Computed properties of NiAg2CuIn2 (P3m1)

The starting structure is that of Cu2In (P6_3/mmc), with 1/2 of the Cu replaced by Ag and 1/4 of the Cu replaced by Ni in one ordered arrangement.

r2SCAN: meta-GGA DFT (VASP), gave the structure
PBEsol: plane-wave DFT (GPAW), relaxed for itself
MACE-MPA-0: machine-learned potential, relaxed for itself

Computing times, on virtual CPUs of a shared Intel Xeon server
Method | k-points | One run
r2SCAN (VASP) | 10×10×7 | not given
PBEsol (GPAW) | 10×10×7 | 1.7 min on 6 CPUs
OFR2 (VASP) | 10×10×7 | not given
LAK (VASP) | 10×10×7 | not given
HSE06 (VASP) | 8×8×6 | not given
MACE-MPA-0 | n/a | under 1 s on 1 CPU
PBEsol+DMFT (w2dynamics) | 12×12×8 | not given
One run is the wall time to compute the 6-atom cell from scratch, at fixed geometry with those k-points, plus any analysis of its bands, orbitals and charges, which differs between methods. HSE06 (VASP) takes its exact exchange from every second k-point along each axis. DMFT's k-points and times are for primitive cells, which can have fewer atoms, and one run covers its bands and all the iterations of its loop.

A machine-learned potential finds that this structure, once disturbed, distorts and gains at least 8 meV per atom. The properties listed below are for a state with no moment on Ni. The density of states is a broadened average over interpolated bands, and can be 20% or more from the value at the Fermi level itself.

The crystal is trigonal (P3m1). Its primitive cell in fractional coordinates:
a, b, c = 4.51, 4.51, 5.618 Å; α, β, γ = 90°, 90°, 120°
Ni 0.6667 0.3333 0.1979
Cu 0 0 0.4874
Ag 0 0 0.0095
Ag 0.3333 0.6667 0.8215
In 0.6667 0.3333 0.6745
In 0.3333 0.6667 0.3092

Formation energy (eV/atom): r2SCAN gives 0.034, PBEsol gives 0.005, MACE-MPA-0 gives 0.039
Volume per atom (Å³): r2SCAN gives 16.49, PBEsol gives 16.06, MACE-MPA-0 gives 16.96
Bulk modulus (GPa): MACE-MPA-0 gives 95
Density of states at E_F (states/eV per atom): r2SCAN gives 0.31, PBEsol gives 0.32

It has no band gap in r2SCAN. It has none in HSE06 either. Dynamical mean-field theory (PBEsol+DMFT in w2dynamics; U = 8.5 eV and J = 0.93 eV on Ni d) describes the paramagnet at 600 K. Such results depend on U and J. The paramagnet is a Fermi liquid. It has a mass enhancement of 1.2 and no large unscreened d moment.

At 0 K, MACE-MPA-0 finds a vibration that is very soft or unstable. In r2SCAN it is unstable against its elements.